Relaxed structures: In2Ga4P3As3

One point defect at a time was put into In2Ga4P3As3: As-on-In antisite (next to 4 As); As-on-In antisite (next to 2 As and 2 P). The perfect cell has 24 atoms. Its lattice was held, and the atoms relaxed.

A neutral As-on-In antisite (next to 4 As) in In2Ga4P3As3 (P1), 24-atom cell, relaxed in r2SCAN (VASP):
24
Lattice="-0.0041 4.0127 6.6337 0.0041 4.0127 -6.6337 -10.4879 -2.0064 0.0064" pbc="T T T"
As -5.814 1.993 -4.277
P -2.21 4.007 -4.185
As -8.199 2.017 -3.3
Ga -1.228 2.029 -3.27
In -4.555 3.999 -3.265
P -1.228 2 -0.85
P -1.232 6.02 -0.852
P -4.601 0.007 -0.731
P -4.595 4.001 -0.721
As -8.198 2.004 -0.63
Ga -9.445 -0.026 -0.051
Ga -9.446 4.036 -0.055
Ga -5.726 6.017 -0.057
Ga -2.311 -0.003 0.022
Ga -5.764 2.003 -0.041
Ga -2.294 4.009 0.031
As -9.495 -0.044 2.407
As -5.785 2.012 2.387
P -2.15 4.013 2.45
As -9.49 4.084 2.407
In -8.191 2.02 3.288
Ga -1.24 1.981 3.361
In -4.512 4.02 3.357
As -8.148 2.005 5.889

A neutral As-on-In antisite (next to 4 As) in In2Ga4P3As3 (P1), 24-atom cell, relaxed in PBEsol (VASP):
24
Lattice="-0.0047 4.0035 6.6114 0.0047 4.0035 -6.6114 -10.4572 -2.0018 0.0075" pbc="T T T"
As -5.805 1.985 -4.254
P -2.202 3.996 -4.169
As -8.173 2.013 -3.276
Ga -1.23 2.023 -3.253
In -4.539 3.987 -3.25
P -1.231 1.994 -0.845
P -1.235 6.007 -0.846
P -4.585 0.007 -0.727
P -4.577 3.994 -0.715
As -8.171 2.001 -0.628
Ga -9.423 -0.031 -0.058
Ga -9.424 4.032 -0.064
Ga -5.706 6.005 -0.061
Ga -2.306 -0.004 0.027
Ga -5.738 2 -0.048
Ga -2.284 4 0.033
As -9.47 -0.044 2.399
As -5.765 2.007 2.378
P -2.136 4.004 2.441
As -9.466 4.077 2.397
In -8.17 2.017 3.269
In -4.489 4.008 3.347
Ga -1.243 1.976 3.356
As -8.121 2.002 5.865
